Relaxed structures: Hf3Ir2CuAl3

In Hf3Ir2CuAl3, one Ir atom in 6 was replaced by In, Pt or Au. All runs used one cell of 27 atoms, in which the atoms and the lattice relaxed.

Hf3Ir2CuAl3 (P31m), relaxed in r2SCAN (VASP):
{"group": "P31m", "cell": {"a": 7.193, "c": 3.337}, "sites": [["Al", "3c", 0, 0.7425, 0.5], ["Cu", "1a", 0, 0, 0.0002], ["Hf", "3c", 0, 0.399, 0], ["Ir", "2b", "1/3", "2/3", 0.5]]}

Hf3Ir2CuAl3 (P31m), relaxed in PBEsol (VASP):
{"group": "P31m", "cell": {"a": 7.174, "c": 3.315}, "sites": [["Al", "3c", 0, 0.7408, 0.5], ["Cu", "1a", 0, 0, 0.0001], ["Hf", "3c", 0, 0.3979, 0], ["Ir", "2b", "1/3", "2/3", 0.5]]}

Hf3Ir2CuAl3 (P31m), relaxed in BEEF-vdW (VASP):
{"group": "P31m", "cell": {"a": 7.265, "c": 3.341}, "sites": [["Al", "3c", 0, 0.7391, 0.5], ["Cu", "1a", 0, 0, 0.0001], ["Hf", "3c", 0, 0.3967, 0.9999], ["Ir", "2b", "1/3", "2/3", 0.5001]]}

In substituting for Ir in Hf3Ir2CuAl3 (P31m), 1 in 6, relaxed in r2SCAN (VASP):
{"group": "R3", "cell": {"a": 12.345, "c": 10.437}, "sites": [["Al", "9b", 0.0766, 0.5816, 0.8371], ["Al", "9b", 0.0819, 0.8382, 0.8416], ["Al", "9b", 0.0837, 0.8388, 0.4905], ["Cu", "9b", 0.0032, 0.6752, 0.6677], ["Hf", "9b", 0.1855, 0.0593, 0.668], ["Hf", "9b", 0.1875, 0.4485, 0.6604], ["Hf", "9b", 0.1937, 0.4565, 0.0037], ["In", "3a", 0, 0, 0.1567], ["Ir", "3a", 0, 0, 0.4817], ["Ir", "3a", 0, 0, 0.8572], ["Ir", "9b", 0.0003, 0.3324, 0.1658]]}

In substituting for Ir in Hf3Ir2CuAl3 (P31m), 1 in 6, relaxed in PBEsol (VASP):
{"group": "R3", "cell": {"a": 12.336, "c": 10.324}, "sites": [["Al", "9b", 0.0777, 0.5808, 0.1706], ["Al", "9b", 0.0825, 0.8396, 0.175], ["Al", "9b", 0.0845, 0.8398, 0.8235], ["Cu", "9b", 0.0033, 0.6752, 0.001], ["Hf", "9b", 0.1859, 0.0603, 0.001], ["Hf", "9b", 0.1882, 0.4482, 0.9941], ["Hf", "9b", 0.1942, 0.4559, 0.3371], ["In", "3a", 0, 0, 0.4904], ["Ir", "3a", 0, 0, 0.1901], ["Ir", "3a", 0, 0, 0.8152], ["Ir", "9b", 0, 0.3326, 0.4992]]}

In substituting for Ir in Hf3Ir2CuAl3 (P31m), 1 in 6, relaxed in BEEF-vdW (VASP):
{"group": "R3", "cell": {"a": 12.535, "c": 10.34}, "sites": [["Al", "9b", 0.0786, 0.5803, 0.838], ["Al", "9b", 0.083, 0.8417, 0.8421], ["Al", "9b", 0.0854, 0.8415, 0.489], ["Cu", "9b", 0.0034, 0.6756, 0.6678], ["Hf", "9b", 0.1857, 0.0612, 0.6671], ["Hf", "9b", 0.1888, 0.4473, 0.6612], ["Hf", "9b", 0.1948, 0.4541, 0.0036], ["In", "3a", 0, 0, 0.1582], ["Ir", "3a", 0, 0, 0.4796], ["Ir", "3a", 0, 0, 0.8577], ["Ir", "9b", 0.0003, 0.3336, 0.8326]]}

Pt substituting for Ir in Hf3Ir2CuAl3 (P31m), 1 in 6, relaxed in r2SCAN (VASP):
{"group": "R3", "cell": {"a": 12.371, "c": 10.202}, "sites": [["Al", "9b", 0.0843, 0.8364, 0.1665], ["Al", "9b", 0.0845, 0.5813, 0.4992], ["Al", "9b", 0.0847, 0.8373, 0.5009], ["Cu", "9b", 0.0006, 0.667, 0], ["Hf", "9b", 0.1985, 0.4662, 0.6631], ["Hf", "9b", 0.1987, 0.4655, 0.3339], ["Hf", "9b", 0.199, 0.4666, 0.0029], ["Ir", "3a", 0, 0, 0.5047], ["Ir", "3a", 0, 0, 0.8294], ["Ir", "9b", 0.0002, 0.3319, 0.1667], ["Pt", "3a", 0, 0, 0.1658]]}

Pt substituting for Ir in Hf3Ir2CuAl3 (P31m), 1 in 6, relaxed in PBEsol (VASP):
{"group": "R3", "cell": {"a": 12.344, "c": 10.124}, "sites": [["Al", "9b", 0.0847, 0.8376, 0.5001], ["Al", "9b", 0.0852, 0.5808, 0.8326], ["Al", "9b", 0.0853, 0.8384, 0.834], ["Cu", "9b", 0.0004, 0.667, 0.3334], ["Hf", "9b", 0.1989, 0.4658, 0.9965], ["Hf", "9b", 0.1991, 0.4658, 0.3362], ["Hf", "9b", 0.1993, 0.4653, 0.6671], ["Ir", "3a", 0, 0, 0.1628], ["Ir", "3a", 0, 0, 0.8373], ["Ir", "9b", 0.0001, 0.3319, 0.5], ["Pt", "3a", 0, 0, 0.4999]]}

Pt substituting for Ir in Hf3Ir2CuAl3 (P31m), 1 in 6, relaxed in BEEF-vdW (VASP):
{"group": "R3", "cell": {"a": 12.508, "c": 10.195}, "sites": [["Al", "9b", 0.0853, 0.8385, 0.4998], ["Al", "9b", 0.0858, 0.8396, 0.8339], ["Al", "9b", 0.0859, 0.5804, 0.8331], ["Cu", "9b", 0, 0.6668, 0.6667], ["Hf", "9b", 0.1988, 0.4644, 0.9965], ["Hf", "9b", 0.1998, 0.4656, 0.3361], ["Hf", "9b", 0.1998, 0.4651, 0.6673], ["Ir", "3a", 0, 0, 0.1638], ["Ir", "3a", 0, 0, 0.8376], ["Ir", "9b", 0.0002, 0.332, 0.5001], ["Pt", "3a", 0, 0, 0.4982]]}

Au substituting for Ir in Hf3Ir2CuAl3 (P31m), 1 in 6, relaxed in r2SCAN (VASP):
{"group": "R3", "cell": {"a": 12.348, "c": 10.299}, "sites": [["Al", "9b", 0.0826, 0.8377, 0.502], ["Al", "9b", 0.0831, 0.5824, 0.8308], ["Al", "9b", 0.0844, 0.5819, 0.5016], ["Au", "3a", 0, 0, 0.1493], ["Cu", "9b", 0.0002, 0.665, 0.0004], ["Hf", "9b", 0.1932, 0.4586, 0.6594], ["Hf", "9b", 0.197, 0.0637, 0.3383], ["Hf", "9b", 0.1973, 0.4641, 0.3364], ["Ir", "3a", 0, 0, 0.5127], ["Ir", "3a", 0, 0, 0.832], ["Ir", "9b", 0.0014, 0.3311, 0.1664]]}

Au substituting for Ir in Hf3Ir2CuAl3 (P31m), 1 in 6, relaxed in PBEsol (VASP):
{"group": "R3", "cell": {"a": 12.329, "c": 10.208}, "sites": [["Al", "9b", 0.0833, 0.8388, 0.5016], ["Al", "9b", 0.0841, 0.582, 0.8309], ["Al", "9b", 0.0852, 0.5814, 0.5019], ["Au", "3a", 0, 0, 0.1492], ["Cu", "9b", 0, 0.6651, 0.0004], ["Hf", "9b", 0.1936, 0.4579, 0.6597], ["Hf", "9b", 0.1975, 0.0647, 0.3382], ["Hf", "9b", 0.1981, 0.464, 0.3363], ["Ir", "3a", 0, 0, 0.512], ["Ir", "3a", 0, 0, 0.8324], ["Ir", "9b", 0.0014, 0.3313, 0.1664]]}

Au substituting for Ir in Hf3Ir2CuAl3 (P31m), 1 in 6, relaxed in BEEF-vdW (VASP):
{"group": "R3", "cell": {"a": 12.486, "c": 10.295}, "sites": [["Al", "9b", 0.0841, 0.8397, 0.501], ["Al", "9b", 0.0842, 0.5816, 0.8317], ["Al", "9b", 0.0857, 0.8383, 0.8349], ["Au", "3a", 0, 0, 0.1529], ["Cu", "9b", 0.0013, 0.6676, 0.3337], ["Hf", "9b", 0.1943, 0.458, 0.6596], ["Hf", "9b", 0.1987, 0.4642, 0.3358], ["Hf", "9b", 0.1996, 0.0663, 0.3385], ["Ir", "3a", 0, 0, 0.5101], ["Ir", "3a", 0, 0, 0.8317], ["Ir", "9b", 0.0011, 0.3312, 0.1664]]}
